SnGeAs2Se2 (Pnna)

SnGeAs2Se2 was built from GeAsSe (Pnna) by replacing 50% of the Ge by Sn in an ordered pattern.

Method
r2SCAN+D3(BJ): meta-GGA DFT (our DFT code), gave the structure
HSE06+D3(BJ): hybrid DFT (VASP), at the r2SCAN+D3(BJ) geometry
rVV10: plane-wave DFT (our DFT code), relaxed for itself

Computing times, on virtual CPUs of a shared AMD EPYC server
Method | k-points | One run
r2SCAN+D3(BJ) (our DFT code) | 4×2×2 | 70 s on 2 CPUs
r2SCAN+D3(BJ) (VASP) | 4×2×2 | not given
rVV10 (our DFT code) | 4×2×2 | 53 s on 2 CPUs
r2SCAN+D3(BJ) (VASP, second run) | 4×2×2 | not given
HSE06+D3(BJ) (VASP) | 2×1×1 | not given
DD-r2SCANH (our DFT code) | 2×1×1 | 52 s on 2 CPUs
One run is the wall time to compute the 24-atom cell from scratch, at fixed geometry with those k-points, plus any analysis of its bands, orbitals and charges, which differs between methods. One run of DD-r2SCANH (our DFT code) leaves out the run for its permittivity.

Structure
Orthorhombic, Pnna (No. 52), with a = 5.126 Å, b = 10.775 Å, c = 12.034 Å
Ge 4c (1/4, 0, 0.2335)
Sn 4d (0.213, 1/4, 3/4)
As 8e (0.427, 0.0763, 0.6279)
Se 8e (0.403, 0.1513, 0.1081)

Sn has 2 As at 2.62 and 2 Se at 2.56 Å; Ge has 2 As at 2.49 and 2 Se at 2.36 Å.

Properties
Property | r2SCAN+D3(BJ) | HSE06+D3(BJ) | rVV10
Band gap (eV) | 1.65 | 2.10 | 0.92
Formation energy (eV/atom) | −0.216 | n/a | −0.152
Volume per atom (Å³) | 27.69 | n/a | 28.61
Bulk modulus (GPa) | n/a | n/a | 26
Shear modulus (GPa) | n/a | n/a | 11

In r2SCAN+D3(BJ) the gap is indirect; the valence edge is mainly Se p and As p. BEEF-vdW in the program VASP disagrees on the volume per atom, giving 31.41 Å³.

Stability
At 0 K, r2SCAN+D3(BJ) finds no imaginary vibration at the zone centre, though BEEF-vdW in the program VASP finds a vibration that is very soft or unstable. Its r2SCAN+D3(BJ) energy of mixing from GeAsSe and SnAsSe in the Pnna structure is +6 meV/atom.